Crystal record: PdNi3Si4 (Pm)

The starting structure is that of NiSi (Pnma), with 1/4 of the Ni replaced by Pd in one ordered arrangement.

We optimised the atoms and lattice with plane-wave PBEsol, keeping the symmetry. For comparison we relaxed it with the machine-learned potential MACE-MPA-0 and r2SCAN.

Computing times, on virtual CPUs of a shared Intel Xeon (Granite Rapids) server
Method | k-points | One run
PBEsol | 8×12×7 | 79 s on 6 CPUs
r2SCAN | 8×12×7 | 61 s on 8 CPUs
MACE-MPA-0 | n/a | under 1 s on 1 CPU
One run is the wall time to compute the 8-atom cell from scratch, at fixed geometry with those k-points, plus any analysis of its bands, orbitals and charges, which differs between methods.

The density of states is a broadened average over interpolated bands, and can be 20% or more from the value at the Fermi level itself. The properties listed below are for a state with no moment on Ni.

The crystal is monoclinic (Pm). Its primitive cell in POSCAR format:
PdNi3Si4
1.0
5.206 0 0.0131
0 -3.3935 0
-0.0142 0 -5.668
Si Ni Pd
4 3 1
Direct
0.8089 0.5 0.4298
0.1858 0 0.5949
0.3373 0.5 0.0766
0.6733 0 0.903
0.5066 0 0.3157
0.4872 0.5 0.689
0.9939 0.5 0.8054
0.0069 0 0.1854

Method | Formation energy (eV/atom) | Bulk modulus (GPa) | Density of states within 0.4 eV of E_F (states/eV per atom)
PBEsol | −0.578 | n/a | 0.28
MACE-MPA-0 | −0.502 | 159 | n/a
r2SCAN | −0.461 | n/a | 0.28

At 0 K, MACE-MPA-0 finds no imaginary vibration in a supercell of 32 atoms.